Computed properties of PtNi2GaAl2 (Cmmm)

The starting structure is that of NiAl (Pm-3m), with 1/3 of the Ni replaced by Pt and 1/3 of the Al replaced by Ga in one ordered arrangement.

The geometry is from PBE (420 eV cutoff) under symmetry constraints. Values from the machine-learned potential PET-OMat-S follow a separate relaxation.

Computing times, on virtual CPUs of a shared Intel Xeon (Granite Rapids) server
Method | k-points | One run
PBE | 9×9×12 | 1.8 min on 1 CPU
r2SCAN | 9×9×12 | 2.4 min on 1 CPU
PET-OMat-S | n/a | under 1 s on 1 CPU
One run is the wall time to compute the 6-atom cell from scratch, at fixed geometry with those k-points, plus any analysis of its bands, orbitals and charges, which differs between methods.

The density of states is a broadened average over interpolated bands, and can be 20% or more from the value at the Fermi level itself. The properties listed below are for a state with no moment on Ni.

Orthorhombic, Cmmm (No. 65), with a = 4.209 Å, b = 12.422 Å, c = 3.033 Å
Al 4j (0, 0.1759, 1/2)
Ni 4i (0, 0.3358, 0)
Ga 2c (0, 1/2, 1/2)
Pt 2a (0, 0, 0)

Formation energy (eV/atom): PBE gives −0.605, PET-OMat-S gives −0.600
Volume per atom (Å³): PBE gives 13.22, PET-OMat-S gives 13.18
Bulk modulus (GPa): PET-OMat-S gives 162
Density of states at E_F (states/eV per atom): PBE gives 0.38

It has no band gap in PBE.

At 0 K, PET-OMat-S finds no imaginary vibration in a supercell of 12 atoms.